Crystal record: PdAs2 (C2/c)

PdAs2 was built from NiAs2 (C2/c; itself made from NiP2 by substitution) by replacing Ni by Pd.

We optimised the atoms and lattice with plane-wave LDA in VASP, keeping the symmetry. We then ran the hybrid HSE06 (VASP) on the result. For comparison we relaxed it with the machine-learned potential PET-OMat-S.

Computing times, on virtual CPUs of a shared server
Method | k-points | One run
LDA (VASP) | 7×7×5 | 68 s on 1 CPU
TPSS (VASP) | 7×7×5 | 3.3 min on 4 CPUs
HSE06 (VASP) | 4×4×3 | 5.5 min on 4 CPUs
PET-OMat-S | n/a | under 1 s on 1 CPU
One run is the wall time to compute the 6-atom cell from scratch, at fixed geometry with those k-points, plus any analysis of its bands, orbitals and charges, which differs between methods.

In LDA, the conduction edge lies off the points of symmetry and was only roughly located, which at times puts the electron mass 10% or more off. In LDA, the valence edge lies off the points of symmetry and was only roughly located, which at times puts the hole mass 10% or more off.

Band gap (eV): LDA gives 0.34, HSE06 gives 0.84
Formation energy (eV/atom): LDA gives −0.286, PET-OMat-S gives −0.264
Volume per atom (Å³): LDA gives 18.90, PET-OMat-S gives 20.55
Bulk modulus (GPa): LDA gives 97, PET-OMat-S gives 75
Harmonic-mean electron mass (m_e): LDA gives 0.203
Harmonic-mean hole mass (m_e): LDA gives 0.37
Shear modulus (GPa): LDA gives 46, PET-OMat-S gives 33
Debye temperature from elasticity (K): LDA gives 308, PET-OMat-S gives 267
Highest TO phonon at Γ (cm⁻¹): LDA gives 276, PET-OMat-S gives 249

In LDA the gap is indirect; the valence edge is mainly As p and Pd d; the conduction edge is mainly Pd d and As p.

A sample of this composition has been made, with a cell that fits Pa-3 (Saini et al., 1964).

At 0 K, LDA finds no imaginary vibration at the zone centre.

Monoclinic, C2/c (No. 15), with a = 6.936 Å, b = 6.170 Å, c = 6.167 Å, β = 120.7°
Pd 4d (1/4, 3/4, 0)
As 8f (0.297, 0.113, 0.164)